Relaxed structures: In2AsSb

In In2AsSb, every As atom was replaced by N or P. Each began in the structure of In2AsSb, and the atoms and the lattice relaxed within its symmetry.

In2NSb (P3m1), unstable to distortion according to a learned potential, relaxed in r2SCAN:
{"group": "P3m1", "cell": {"a": 3.392, "c": 27.949}, "sites": [["In", "1a", 0, 0, 0.4905], ["In", "1a", 0, 0, 0.9391], ["In", "1b", "1/3", "2/3", 0.1566], ["In", "1b", "1/3", "2/3", 0.5974], ["In", "1c", "2/3", "1/3", 0.3834], ["In", "1c", "2/3", "1/3", 0.8311], ["N", "1a", 0, 0, 0.4138], ["N", "1a", 0, 0, 0.8613], ["N", "1b", "1/3", "2/3", 0.5196], ["Sb", "1b", "1/3", "2/3", 0.0481], ["Sb", "1c", "2/3", "1/3", 0.2806], ["Sb", "1c", "2/3", "1/3", 0.7284]]}

In2NSb (P3m1), unstable to distortion according to a learned potential, relaxed in PBEsol:
{"group": "P3m1", "cell": {"a": 3.4, "c": 26.439}, "sites": [["In", "1a", 0, 0, 0.4926], ["In", "1a", 0, 0, 0.9454], ["In", "1b", "1/3", "2/3", 0.1599], ["In", "1b", "1/3", "2/3", 0.6053], ["In", "1c", "2/3", "1/3", 0.38], ["In", "1c", "2/3", "1/3", 0.8317], ["N", "1a", 0, 0, 0.4109], ["N", "1a", 0, 0, 0.8643], ["N", "1b", "1/3", "2/3", 0.5222], ["Sb", "1b", "1/3", "2/3", 0.0437], ["Sb", "1c", "2/3", "1/3", 0.2706], ["Sb", "1c", "2/3", "1/3", 0.7236]]}

In2PSb (P3m1), relaxed in r2SCAN:
{"group": "P3m1", "cell": {"a": 4.404, "c": 21.667}, "sites": [["In", "1a", 0, 0, 0.5024], ["In", "1a", 0, 0, 0.9879], ["In", "1b", "1/3", "2/3", 0.1682], ["In", "1b", "1/3", "2/3", 0.6547], ["In", "1c", "2/3", "1/3", 0.3493], ["In", "1c", "2/3", "1/3", 0.8354], ["P", "1a", 0, 0, 0.3837], ["P", "1a", 0, 0, 0.87], ["P", "1b", "1/3", "2/3", 0.5367], ["Sb", "1b", "1/3", "2/3", 0.0385], ["Sb", "1c", "2/3", "1/3", 0.2184], ["Sb", "1c", "2/3", "1/3", 0.7048]]}

In2PSb (P3m1), relaxed in PBEsol:
{"group": "P3m1", "cell": {"a": 4.38, "c": 21.549}, "sites": [["In", "1a", 0, 0, 0.5025], ["In", "1a", 0, 0, 0.9876], ["In", "1b", "1/3", "2/3", 0.1684], ["In", "1b", "1/3", "2/3", 0.6542], ["In", "1c", "2/3", "1/3", 0.3502], ["In", "1c", "2/3", "1/3", 0.8353], ["P", "1a", 0, 0, 0.3835], ["P", "1a", 0, 0, 0.8697], ["P", "1b", "1/3", "2/3", 0.5363], ["Sb", "1b", "1/3", "2/3", 0.0387], ["Sb", "1c", "2/3", "1/3", 0.219], ["Sb", "1c", "2/3", "1/3", 0.7048]]}

In2PSb (P3m1), held on the lattice of In2AsSb, relaxed in r2SCAN:
{"group": "P3m1", "cell": {"a": 4.48, "c": 21.971}, "sites": [["In", "1a", 0, 0, 0.5023], ["In", "1a", 0, 0, 0.9883], ["In", "1b", "1/3", "2/3", 0.1683], ["In", "1b", "1/3", "2/3", 0.655], ["In", "1c", "2/3", "1/3", 0.349], ["In", "1c", "2/3", "1/3", 0.8353], ["P", "1a", 0, 0, 0.3839], ["P", "1a", 0, 0, 0.8705], ["P", "1b", "1/3", "2/3", 0.5372], ["Sb", "1b", "1/3", "2/3", 0.0381], ["Sb", "1c", "2/3", "1/3", 0.2177], ["Sb", "1c", "2/3", "1/3", 0.7044]]}

In2PSb (P3m1), held on the lattice of In2AsSb, relaxed in PBEsol:
{"group": "P3m1", "cell": {"a": 4.46, "c": 21.849}, "sites": [["In", "1a", 0, 0, 0.5024], ["In", "1a", 0, 0, 0.988], ["In", "1b", "1/3", "2/3", 0.1685], ["In", "1b", "1/3", "2/3", 0.6545], ["In", "1c", "2/3", "1/3", 0.3498], ["In", "1c", "2/3", "1/3", 0.8353], ["P", "1a", 0, 0, 0.3837], ["P", "1a", 0, 0, 0.8702], ["P", "1b", "1/3", "2/3", 0.5368], ["Sb", "1b", "1/3", "2/3", 0.0383], ["Sb", "1c", "2/3", "1/3", 0.2182], ["Sb", "1c", "2/3", "1/3", 0.7043]]}
